Relaxed structures: InGaAl4Sb6

In InGaAl4Sb6, one Al atom in 8 (site 3 of 4) was replaced by Si, Ge or Sn. All runs used one cell of 24 atoms, in which the atoms and the lattice relaxed.

InGaAl4Sb6 (P1), relaxed in r2SCAN:
24
Lattice="-2.5519 -4.4054 7.205 2.5514 -4.4052 -7.2051 11.4408 2.2034 -0.0147" pbc="T T T"
In 5.104 -4.406 -3.61
Al 12.684 -4.404 -3.611
Al 8.923 -2.202 -3.626
Sb 7.745 -4.405 -2.664
Sb 11.434 -2.201 -2.73
Sb 3.717 -6.609 -2.637
Sb 3.717 -2.203 -2.637
Ga 3.812 -6.608 -0.005
Al 7.638 -4.405 0.015
Ga 3.812 -2.203 -0.005
Al 11.424 -2.201 -0.04
Al 7.638 0 0.015
Sb 2.538 -4.406 0.797
Sb 2.538 0 0.797
Sb 6.343 -6.608 0.884
Sb 10.183 -4.404 0.904
Sb 6.343 -2.202 0.884
Sb 10.183 0.002 0.904
In 2.552 -4.406 3.595
Al 10.132 -4.404 3.594
Al 6.372 -2.202 3.579
Sb 5.193 -4.405 4.541
Sb 8.882 -2.201 4.475
Al 8.872 -2.201 7.165

InGaAl4Sb6 (P1), relaxed in PBEsol:
24
Lattice="-2.5431 -4.3898 7.1787 2.5424 -4.3895 -7.1788 11.3927 2.1957 -0.0176" pbc="T T T"
In 5.083 -4.391 -3.599
Al 12.631 -4.388 -3.6
Al 8.884 -2.194 -3.617
Sb 7.711 -4.389 -2.656
Sb 11.386 -2.193 -2.723
Sb 3.705 -6.586 -2.628
Sb 3.705 -2.196 -2.628
Ga 3.796 -6.585 -0.004
Al 7.606 -4.389 0.015
Ga 3.797 -2.195 -0.004
Al 11.375 -2.193 -0.043
Al 7.606 0.001 0.015
Sb 2.529 -4.39 0.793
Sb 2.529 0 0.793
Sb 6.315 -6.584 0.878
Sb 10.141 -4.388 0.899
Sb 6.315 -2.194 0.878
Sb 10.142 0.002 0.899
In 2.54 -4.391 3.58
Al 10.089 -4.388 3.579
Al 6.341 -2.194 3.562
Sb 5.168 -4.389 4.523
Sb 8.843 -2.193 4.456
Al 8.832 -2.193 7.136

InGaAl4Sb6 (P1), relaxed in HSE06:
24
Lattice="-2.5466 -4.3999 7.1951 2.5458 -4.401 -7.196 11.4347 2.2013 -0.0081" pbc="T T T"
In 5.098 -4.402 -3.603
Al 12.675 -4.399 -3.601
Al 8.919 -2.2 -3.616
Sb 7.736 -4.4 -2.659
Sb 11.426 -2.198 -2.72
Sb 3.714 -6.602 -2.636
Sb 3.714 -2.201 -2.636
Ga 3.81 -6.601 -0.002
Al 7.636 -4.4 0.019
Ga 3.81 -2.201 -0.002
Al 11.417 -2.198 -0.033
Al 7.637 0.001 0.019
Sb 2.534 -4.401 0.8
Sb 2.535 0 0.8
Sb 6.342 -6.6 0.887
Sb 10.176 -4.398 0.907
Sb 6.343 -2.2 0.887
Sb 10.177 0.002 0.907
In 2.552 -4.401 3.593
Al 10.129 -4.398 3.595
Al 6.372 -2.199 3.58
Sb 5.19 -4.4 4.537
Sb 8.88 -2.198 4.475
Al 8.871 -2.198 7.163

Si substituting for Al (site 3 of 4) in InGaAl4Sb6 (P1), 1 in 8, relaxed in r2SCAN:
24
Lattice="-2.5587 -4.4168 7.2167 2.558 -4.4117 -7.2138 11.4293 2.2081 -0.0302" pbc="T T T"
In 5.11 -4.409 -3.622
Al 12.694 -4.412 -3.631
Al 8.933 -2.191 -3.644
Sb 7.774 -4.405 -2.666
Sb 3.657 -2.209 -2.666
Sb 11.447 -2.201 -2.733
Sb 3.727 -6.611 -2.635
Ga 3.812 -6.624 -0.001
Al 7.635 -4.413 0.016
Ga 3.779 -2.207 -0.011
Al 11.424 -2.199 -0.038
Al 7.633 -0.003 0.007
Al 11.421 2.195 -0.039
Sb 2.541 -4.422 0.794
Sb 2.538 0.006 0.792
Sb 6.347 -6.622 0.879
Sb 10.187 -4.417 0.886
Sb 6.332 -2.208 0.861
Sb 10.174 -0.004 0.896
In 2.514 -4.416 3.589
Si 10.092 -4.409 3.574
Al 6.351 -2.221 3.562
Sb 5.167 -4.423 4.541
Sb 8.864 -2.205 4.479

Si substituting for Al (site 3 of 4) in InGaAl4Sb6 (P1), 1 in 8, relaxed in PBEsol:
24
Lattice="-2.5525 -4.4162 7.197 2.5417 -4.3841 -7.1812 11.3803 2.2141 -0.0338" pbc="T T T"
In 5.091 -4.392 -3.6
Al 8.884 -2.167 -3.633
Sb 3.646 -2.196 -2.657
Sb 11.39 -2.175 -2.721
Sb 3.706 -6.581 -2.614
Sb 7.744 -4.377 -2.645
Ga 3.787 -6.598 0.01
Al 7.591 -4.389 0.029
Ga 3.754 -2.192 -0.01
Al 11.37 -2.177 -0.031
Al 7.595 0.005 0.008
Al 11.373 2.199 -0.042
Sb 2.528 -4.402 0.796
Sb 2.53 0.016 0.794
Sb 6.308 -6.593 0.883
Sb 10.133 -4.384 0.904
Sb 6.294 -2.189 0.857
Sb 10.126 0.011 0.89
Al 6.315 -2.219 3.544
In 2.494 -4.407 3.576
Si 10.046 -4.402 3.573
Al 10.092 0.003 3.565
Sb 5.133 -4.407 4.531
Sb 8.828 -2.204 4.454

Ge substituting for Al (site 3 of 4) in InGaAl4Sb6 (P1), 1 in 8, relaxed in r2SCAN:
24
Lattice="-2.5595 -4.425 7.2285 2.5585 -4.421 -7.2264 11.4559 2.2128 -0.0217" pbc="T T T"
In 5.106 -4.427 -3.632
Al 12.723 -4.417 -3.631
Al 8.936 -2.209 -3.645
Sb 7.757 -4.421 -2.68
Sb 11.441 -2.246 -2.718
Sb 3.731 -6.632 -2.639
Sb 3.725 -2.21 -2.644
Ga 3.82 -6.636 0
Al 7.644 -4.425 0.006
Ga 3.807 -2.212 0.003
Al 11.455 -2.201 -0.03
Al 7.651 -0.004 0.012
Al 11.451 2.199 -0.029
Sb 2.551 -4.428 0.801
Sb 10.205 -4.423 0.841
Sb 2.548 0.002 0.794
Sb 6.36 -6.637 0.884
Sb 6.357 -2.215 0.879
Sb 10.197 -0.003 0.904
In 2.546 -4.42 3.602
Ge 10.114 -4.409 3.59
Al 6.366 -2.215 3.581
Sb 8.859 -2.155 4.513
Sb 5.198 -4.429 4.554

Ge substituting for Al (site 3 of 4) in InGaAl4Sb6 (P1), 1 in 8, relaxed in PBEsol:
24
Lattice="-2.5514 -4.4088 7.2008 2.549 -4.4026 -7.1979 11.4137 2.206 -0.0229" pbc="T T T"
In 5.091 -4.409 -3.618
Al 12.676 -4.396 -3.616
Al 8.903 -2.198 -3.633
Sb 7.732 -4.402 -2.668
Sb 11.401 -2.228 -2.71
Sb 3.72 -6.604 -2.628
Sb 3.712 -2.201 -2.636
Ga 3.806 -6.61 0.002
Al 7.615 -4.407 0.009
Ga 3.791 -2.203 0.002
Al 11.411 -2.19 -0.031
Al 7.622 -0.003 0.013
Al 11.407 2.189 -0.028
Sb 2.542 -4.41 0.798
Sb 10.166 -4.405 0.841
Sb 2.539 0.004 0.79
Sb 6.333 -6.61 0.879
Sb 6.329 -2.205 0.871
Sb 10.158 -0.003 0.901
In 2.535 -4.403 3.587
Ge 10.077 -4.386 3.574
Al 6.338 -2.208 3.562
Sb 5.175 -4.413 4.537
Sb 8.823 -2.147 4.495

Ge substituting for Al (site 3 of 4) in InGaAl4Sb6 (P1), 1 in 8, relaxed in HSE06:
24
Lattice="-2.5506 -4.413 7.2105 2.5516 -4.4237 -7.2167 11.4333 2.208 -0.0148" pbc="T T T"
In 5.082 -4.419 -3.623
Al 8.923 -2.219 -3.629
Sb 7.723 -4.415 -2.678
Sb 11.42 -2.28 -2.71
Sb 3.696 -2.211 -2.653
Sb 3.728 -6.636 -2.645
Ga 3.825 -6.633 -0.008
Al 7.641 -4.418 0.003
Ga 3.811 -2.211 -0.009
Al 11.432 -2.215 -0.034
Al 7.646 -0.004 0.014
Sb 2.549 -4.425 0.798
Sb 2.541 0 0.796
Sb 6.36 -6.629 0.883
Sb 10.193 -4.425 0.854
Sb 6.351 -2.211 0.882
Sb 10.19 -0.005 0.898
In 2.551 -4.421 3.597
Ge 10.053 -4.399 3.599
Al 6.353 -2.196 3.583
Al 10.15 0.002 3.588
Sb 5.198 -4.42 4.542
Sb 8.843 -2.121 4.51
Al 8.876 -2.206 7.178

Sn substituting for Al (site 3 of 4) in InGaAl4Sb6 (P1), 1 in 8, relaxed in r2SCAN:
24
Lattice="-2.5752 -4.4661 7.2737 2.562 -4.4396 -7.2622 11.5116 2.2435 -0.0206" pbc="T T T"
In 5.102 -4.465 -3.663
Al 8.932 -2.224 -3.662
Sb 7.746 -4.443 -2.704
Sb 11.421 -2.343 -2.688
Sb 3.733 -6.672 -2.643
Sb 3.862 -2.199 -2.601
Ga 3.826 -6.675 0.009
Al 0.001 -4.432 0.009
Al 7.641 -4.442 -0.012
Al 0.007 -0.02 -0.006
Al 7.684 0.011 0.017
Ga 3.842 -2.216 0.05
Sb 10.233 -4.431 0.729
Sb 2.567 -4.451 0.808
Sb 2.563 0.016 0.795
Sb 6.381 -6.671 0.9
Sb 6.406 -2.213 0.911
Sb 10.242 0.019 0.909
Sn 10.166 -4.46 3.605
In 2.583 -4.426 3.619
Al 6.385 -2.213 3.614
Al 10.22 0.001 3.612
Sb 5.237 -4.446 4.592
Sb 8.866 -2.1 4.568

Sn substituting for Al (site 3 of 4) in InGaAl4Sb6 (P1), 1 in 8, relaxed in PBEsol:
24
Lattice="-2.5613 -4.4507 7.2462 2.5548 -4.4187 -7.2289 11.4726 2.2257 -0.0186" pbc="T T T"
In 5.093 -4.453 -3.644
Al 8.897 -2.218 -3.647
Sn 12.701 -0.019 -3.64
Sb 7.729 -4.433 -2.685
Sb 11.377 -2.35 -2.666
Sb 3.727 -6.646 -2.622
Sb 3.856 -2.192 -2.595
Ga 3.823 -6.647 0.019
Al 0.008 -4.402 0.021
Al 7.618 -4.428 -0.002
Ga 3.829 -2.204 0.049
Al 0.008 -0.016 -0.004
Al 7.656 0.006 0.021
Sb 10.203 -4.411 0.745
Sb 2.565 -4.433 0.805
Sb 2.556 0.017 0.793
Sb 6.364 -6.649 0.902
Sb 6.38 -2.21 0.904
Sb 10.204 0.018 0.904
In 2.579 -4.405 3.601
Al 6.363 -2.219 3.596
Al 10.194 -0.012 3.593
Sb 8.844 -2.111 4.543
Sb 5.218 -4.437 4.58

Sn substituting for Al (site 3 of 4) in InGaAl4Sb6 (P1), 1 in 8, relaxed in HSE06:
24
Lattice="-2.5699 -4.4379 7.2583 2.5651 -4.4434 -7.2634 11.512 2.2265 -0.0139" pbc="T T T"
In 5.105 -4.46 -3.666
Al 8.945 -2.231 -3.655
Al 12.783 -4.436 -3.641
Sb 3.739 -6.667 -2.653
Sb 7.743 -4.441 -2.713
Sb 11.434 -2.336 -2.69
Sb 3.84 -2.215 -2.609
Ga 3.842 -6.661 0.001
Al 0.008 -4.42 -0.009
Al 7.659 -4.438 -0.027
Ga 3.853 -2.221 0.044
Al 0.009 -0.027 -0.005
Al 7.694 0.003 0.021
Sb 10.251 -4.439 0.693
Sb 2.566 -4.445 0.811
Sb 2.562 0.005 0.795
Sb 6.396 -6.658 0.892
Sb 6.414 -2.217 0.909
Sb 10.247 0.003 0.92
In 2.585 -4.419 3.622
Sn 10.15 -4.42 3.569
Al 6.389 -2.201 3.614
Sb 5.238 -4.432 4.581
Sb 8.862 -2.079 4.582
